Relaxed structures: Bi2Sb2S3Te3

One point defect at a time was put into a sheet of Bi2Sb2S3Te3: S vacancy (next to 1 Bi and 2 Sb); Bi-on-Te antisite (next to 2 Bi and 1 Sb). The perfect cell has 20 atoms. Its lattice was held, and the atoms relaxed.

A sheet of Bi2Sb2S3Te3, relaxed in r2SCAN:
20
Lattice="-7.2122 -4.1561 0 7.2122 -4.1561 0 0 0 20.5305" pbc="T T F"
Te -1.341 -6.234 6.457
Te -1.341 -2.078 6.457
S -4.819 -4.156 7.11
S 2.393 -4.156 7.11
Sb -2.539 -4.156 8.141
Sb 4.673 -4.156 8.141
Bi 1.139 -6.234 8.596
Bi 1.139 -2.078 8.596
Te -3.577 -6.234 10.372
S -7.069 -4.156 10.369
S 0.143 -4.156 10.369
Te -3.577 -2.078 10.372
Sb -4.89 -4.156 12.253
Sb 2.323 -4.156 12.253
Bi -1.038 -6.234 12.36
Bi -1.038 -2.078 12.36
S 1.281 -6.234 13.676
S 1.281 -2.078 13.676
Te -2.389 -4.156 14.044
Te 4.823 -4.156 14.044

A sheet of Bi2Sb2S3Te3, relaxed in PBEsol:
20
Lattice="-7.0954 -4.1055 0 7.0954 -4.1055 0 0 0 20.5305" pbc="T T F"
Te -1.303 -6.158 6.521
Te -1.303 -2.053 6.521
S -4.718 -4.106 7.132
S 2.377 -4.106 7.132
Sb -2.445 -4.106 8.288
Sb 4.65 -4.106 8.288
Bi 1.103 -6.158 8.534
Bi 1.103 -2.053 8.534
S -7.057 -4.106 10.317
S 0.038 -4.106 10.317
Te -3.533 -6.158 10.384
Te -3.533 -2.053 10.384
Bi -1.002 -6.158 12.233
Bi -1.002 -2.053 12.233
Sb -4.8 -4.106 12.298
Sb 2.296 -4.106 12.298
S 1.275 -6.158 13.696
S 1.275 -2.053 13.696
Te -2.354 -4.106 13.976
Te 4.741 -4.106 13.976

A neutral S vacancy (next to 1 Bi and 2 Sb) in a sheet of Bi2Sb2S3Te3, 20-atom cell, relaxed in r2SCAN:
19
Lattice="-7.2122 -4.1561 0 7.2122 -4.1561 0 0 0 20.5305" pbc="T T F"
Te -1.34 -6.234 6.494
Te -1.356 -2.078 6.512
S -4.817 -4.163 7.123
S 2.396 -4.149 7.123
Sb 4.666 -4.166 8.166
Sb -2.547 -4.146 8.166
Bi 1.101 -6.234 8.598
Bi 1.188 -2.078 8.57
S -7.062 -4.152 10.345
S 0.15 -4.16 10.345
Te 3.594 -6.234 10.381
Te -3.584 -6.234 10.473
Sb -4.979 -4.198 12.21
Sb 2.234 -4.114 12.21
Bi -0.803 -6.234 12.393
Bi -1.132 -2.078 12.366
S 1.279 -2.078 13.602
Te -2.356 -4.216 13.991
Te 4.857 -4.096 13.991

A neutral S vacancy (next to 1 Bi and 2 Sb) in a sheet of Bi2Sb2S3Te3, 20-atom cell, relaxed in PBEsol:
19
Lattice="-7.0954 -4.1055 0 7.0954 -4.1055 0 0 0 20.5305" pbc="T T F"
Te -1.315 -6.158 6.55
Te -1.296 -2.053 6.59
S -4.731 -4.103 7.154
S 2.364 -4.108 7.154
Sb -2.454 -4.095 8.304
Sb 4.642 -4.116 8.304
Bi 1.069 -6.158 8.523
Bi 1.145 -2.053 8.553
S -7.084 -4.107 10.288
S 0.012 -4.104 10.288
Te 3.518 -6.158 10.401
Te -3.505 -6.158 10.482
Bi -1.06 -2.053 12.227
Bi -0.764 -6.158 12.255
Sb -4.85 -4.152 12.257
Sb 2.246 -4.059 12.257
S 1.275 -2.053 13.651
Te -2.34 -4.161 13.911
Te 4.756 -4.05 13.911

A neutral Bi-on-Te antisite (next to 2 Bi and 1 Sb) in a sheet of Bi2Sb2S3Te3, 20-atom cell, spin-polarized, relaxed in r2SCAN:
20
Lattice="-7.2122 -4.1561 0 7.2122 -4.1561 0 0 0 20.5305" pbc="T T F"
Te -1.356 -6.206 6.478
Te -1.356 -2.107 6.478
S 2.394 -4.156 7.032
S -4.813 -4.156 7.063
Sb 4.651 -4.156 8.039
Sb -2.646 -4.156 8.218
Bi 1.083 -6.191 8.562
Bi 1.083 -2.121 8.562
S 0.052 -4.156 10.101
S -7.063 -4.156 10.307
Te 3.616 -6.213 10.4
Te 3.616 -2.099 10.4
Sb -4.839 -4.156 12.088
Bi -1.009 -6.224 12.373
Bi -1.009 -2.088 12.373
Sb 2.463 -4.156 12.579
S 1.297 -6.084 13.742
S 1.297 -2.228 13.742
Te -2.432 -4.156 13.971
Bi 4.973 -4.156 14.251

A neutral Bi-on-Te antisite (next to 2 Bi and 1 Sb) in a sheet of Bi2Sb2S3Te3, 20-atom cell, spin-polarized, relaxed in PBEsol:
20
Lattice="-7.0954 -4.1055 0 7.0954 -4.1055 0 0 0 20.5305" pbc="T T F"
Te -1.326 -6.121 6.534
Te -1.326 -2.09 6.534
S -4.71 -4.106 7.12
S 2.381 -4.106 7.082
Sb 4.623 -4.106 8.217
Sb -2.509 -4.106 8.355
Bi 1.076 -6.136 8.522
Bi 1.076 -2.076 8.522
S 0.012 -4.106 10.147
S -7.034 -4.106 10.301
Te 3.56 -6.128 10.382
Te 3.56 -2.083 10.382
Bi -1.014 -6.183 12.243
Sb -4.798 -4.106 12.23
Bi -1.014 -2.028 12.243
Sb 2.402 -4.106 12.466
S 1.278 -6.115 13.689
S 1.278 -2.096 13.689
Te -2.365 -4.106 13.932
Bi 4.852 -4.106 14.168
